Relaxed structures: Sb2Te3

Biaxial strain was applied to a sheet of Sb2Te3 in its plane. Positive strain is tensile. Only the atoms relaxed in the strained cells.

A sheet of Sb2Te3, -3% biaxial strain in its plane, relaxed in PBE (GPAW):
5
Lattice="4.1721 0 0 -2.0861 3.6132 0 0 0 20.3512" pbc="T T F"
Te 0 2.409 6.368
Sb 2.086 1.204 8.125
Te 0 0 10.176
Sb 0 2.409 12.226
Te 2.086 1.204 13.984

A sheet of Sb2Te3, -1.5% biaxial strain in its plane, relaxed in PBE (GPAW):
5
Lattice="4.2366 0 0 -2.1183 3.669 0 0 0 20.3512" pbc="T T F"
Te 0 2.446 6.421
Sb 2.118 1.223 8.153
Te 0 0 10.176
Sb 0 2.446 12.198
Te 2.118 1.223 13.93

A sheet of Sb2Te3, +1.5% biaxial strain in its plane, relaxed in PBE (GPAW):
5
Lattice="4.3657 0 0 -2.1828 3.7808 0 0 0 20.3512" pbc="T T F"
Te 0 2.521 6.528
Sb 2.183 1.26 8.206
Te 0 0 10.176
Sb 0 2.521 12.145
Te 2.183 1.26 13.823

A sheet of Sb2Te3, +3% biaxial strain in its plane, relaxed in PBE (GPAW):
5
Lattice="4.4302 0 0 -2.2151 3.8366 0 0 0 20.3512" pbc="T T F"
Te 0 2.558 6.581
Sb 2.215 1.279 8.231
Te 0 0 10.176
Sb 0 2.558 12.12
Te 2.215 1.279 13.771
